Computed properties of TiAu3 (Pm-3m)

This crystal was derived from TiPd3 (Pm-3m) by replacing Pd by Au.

r2SCAN: meta-GGA DFT (our DFT code), gave the structure
HSE06: hybrid DFT (our DFT code), relaxed for itself
PBEsol: plane-wave DFT (VASP), relaxed for itself
PBEsol+SOC: plane-wave DFT (VASP), at the r2SCAN geometry

Computing times, on virtual CPUs of a shared AMD EPYC server
Method | k-points | One run
r2SCAN (our DFT code) | 10×10×10 | 62 s on 1 CPU
r2SCAN (GPAW) | 10×10×10 | not given
PBEsol (VASP) | 10×10×10 | not given
PBEsol+SOC (VASP) | 10×10×10 | not given
MS1 (VASP) | 10×10×10 | not given
r2SCAN (our DFT code, second run) | 10×10×10 | 40 s on 1 CPU
HSE06 (our DFT code) | 8×8×8 | 77 s on 8 CPUs
PBEsol+DMFT (w2dynamics) | 16×16×16 | not given
One run is the wall time to compute the 4-atom cell from scratch, at fixed geometry with those k-points, plus any analysis of its bands, orbitals and charges, which differs between methods. DMFT's k-points and times are for primitive cells, which can have fewer atoms, and one run covers its bands and all the iterations of its loop.

r2SCAN tends to overstate a metal's moments. The Fermi velocity is from interpolated bands, which at times puts it 10 to 20% too low. HSE06 tends to make a metal's bands too wide and its moments too large, so a GGA is often nearer to measurement. The density of states is a broadened average over interpolated bands, and can be 20% or more from the value at the Fermi level itself. Bulk TiAu3 was computed with parallel spins. At its relaxed geometry under PBEsol, the lower of two antiparallel starts ends within 15 meV per magnetic atom, so the true order is left open. That test may not hold for r2SCAN, which finds much larger moments.

{"space_group": "Pm-3m (No. 221)", "abc_angstrom": [4.123, 4.123, 4.123], "angles": [90, 90, 90], "sites": [["Ti", "1a", 0, 0, 0], ["Au", "3c", 0, 0.5, 0.5]]}

At 0 K, r2SCAN finds no imaginary vibration at the zone centre, though HSE06 finds it unstable against strain.

Property | Method and value
Formation energy (eV/atom) | r2SCAN gives −0.155, HSE06 gives −0.142, PBEsol gives −0.125
Spin moment per atom (μB) | r2SCAN gives 0.49, HSE06 gives 0.59, PBEsol gives 0.43, PBEsol+SOC gives 0.41
Volume per atom (Å³) | r2SCAN gives 17.52, HSE06 gives 17.64, PBEsol gives 16.96
Density of states at E_F (states/eV per atom) | r2SCAN gives 0.89, HSE06 gives 0.51, PBEsol gives 1.47, PBEsol+SOC gives 1.39
Highest phonon at Γ (cm⁻¹) | r2SCAN gives 174, PBEsol gives 166
Mean Fermi velocity (10⁵ m/s) | r2SCAN gives 3.7, PBEsol gives 2.3

It has no band gap in r2SCAN. It has none in HSE06 either. The machine-learned potential MACE-MPA-0 disagrees on the highest TO phonon at Γ, giving 117 cm⁻¹. Dynamical mean-field theory (PBEsol+DMFT in w2dynamics; U = 3.7 eV and J = 0.57 eV on Ti d) describes the paramagnet at 600 K. Such results depend on U and J. The paramagnet is a metal whose quasiparticles are damped, so its mass enhancement is rough. It has a mass enhancement of 2.0 and unscreened d moments of up to 1.3 μB.